Relaxed structures: Nb2O5

In Nb2O5, every O atom was replaced by S or Se. Each began in the structure of Nb2O5, and the atoms and the lattice relaxed within its symmetry.

Nb2S5 (Pmma), unstable to distortion according to a learned potential, relaxed in PBEsol (VASP):
{"group": "Pmma", "cell": {"a": 8.684, "b": 4.706, "c": 7.541}, "sites": [["Nb", "2a", 0, 0, 0], ["Nb", "2e", 0.25, 0, 0.44], ["S", "2b", 0, 0.5, 0], ["S", "2e", 0.25, 0, 0.1164], ["S", "2f", 0.25, 0.5, 0.4322], ["S", "4i", 0.049, 0, 0.6796]]}

Nb2Se5 (Pmma), unstable to distortion according to a learned potential, relaxed in PBEsol (VASP):
{"group": "Pmma", "cell": {"a": 9.061, "b": 4.945, "c": 8.0}, "sites": [["Nb", "2a", 0, 0, 0], ["Nb", "2e", 0.25, 0, 0.4413], ["Se", "2b", 0, 0.5, 0], ["Se", "2e", 0.25, 0, 0.12], ["Se", "2f", 0.25, 0.5, 0.4327], ["Se", "4i", 0.0462, 0, 0.6799]]}
